Tetragonal TaPt from first principles

The starting structure is a calculated one, made by putting other elements into a structure from the Materials Project or the Crystallography Open Database and relaxing it with the learned potential PET-OMat.

Method
Our DFT code relaxed the cell in r2SCAN, with our DFT code's soft PAW datasets, plane waves to 500 eV, Gaussian smearing of 0.1 eV. A copy was also relaxed with PBEsol (our DFT code).

Computing times, on virtual CPUs of a shared AMD EPYC server
Method | k-points | One run
r2SCAN (our DFT code) | 13×13×9 | 20 s on 1 CPU
PBEsol (our DFT code) | 13×13×9 | 7.4 s on 1 CPU
rMS-RPBEl (VASP) | 13×13×9 | not given
MS2 (GPAW) | 13×13×9 | not given
HSE06 (our DFT code) | 11×11×7 | 99 s on 2 CPUs
HSE12 (our DFT code) | 11×11×7 | 82 s on 2 CPUs
RPA@r2SCAN (VASP) | n/a | not given
One run is the wall time to compute the 2-atom cell from scratch, at fixed geometry with those k-points, plus any analysis of its bands, orbitals and charges, which differs between methods. The RPA's time for a cell covers about twenty starts of its program, on the primitive cell and several k-meshes, which count as one run.

The plasma energy is the unscreened one, from the bands' slopes on the Fermi surface, which was sampled on a fine grid of its own, and not on the k-mesh. It is not the plasmon's energy, which is shifted by transitions between bands. Among metals that have been measured, Drude fits to optical data mostly come within 10% of such values for simple and noble metals. They are up to about 40% lower for transition metals and their compounds, and lower still for strongly correlated ones. The mean over directions is a root mean square. Spin-orbit coupling can matter with Pt and Ta: in tests on metals with 5d elements, it lowered the plasma energy by 5% typically and 17% at most. The resistivity is only the part that phonons cause in a perfect, ordered crystal, by the Boltzmann equation with harmonic phonons and no thermal expansion. In tests, half of 74 compounds measured 1.1 to 2 times r2SCAN's value, or 1.2 to 2.1 times PBEsol's, in part from their defects. A quarter measured more, carbides often several times as much, and a few about a third less than was computed. Spin-orbit coupling is left out, and can matter with Pt or Ta: in tests with Ta, W, Re, Ir and Pt, leaving it out put the resistivity 4 to 36% low. The mean over directions is the inverse of the mean conductivity, and is near a polycrystal's value.

Structure
{"space_group": "P4/mmm (No. 123)", "abc_angstrom": [2.803, 2.803, 4.103], "angles": [90, 90, 90], "sites": [["Ta", "1a", 0, 0, 0], ["Pt", "1d", 0.5, 0.5, 0.5]]}

Properties
Property | r2SCAN | PBEsol
Formation energy (eV/atom) | −0.689 | −0.668
Volume per atom (Å³) | 16.12 | 15.87
Resistivity from phonons at 300 K (mean over directions), in μΩ cm | 10.0 | 10.1
Drude plasma energy (mean over directions), in eV | 6.57 | 6.58

It has no band gap in r2SCAN, and the states at the Fermi level are mainly Ta d and Pt d. It has none in HSE06 or HSE12 either.

Stability
At 0 K, r2SCAN finds no imaginary vibration in a supercell of 96 atoms. The RPA's numerical error is about 5 meV per atom in a crystal with a clear gap and 15 in one without, or at times three times that, so it doesn't resolve smaller differences. In RPA@r2SCAN (VASP), at the r2SCAN geometry, this crystal's formation energy from the elements is −0.671 eV/atom.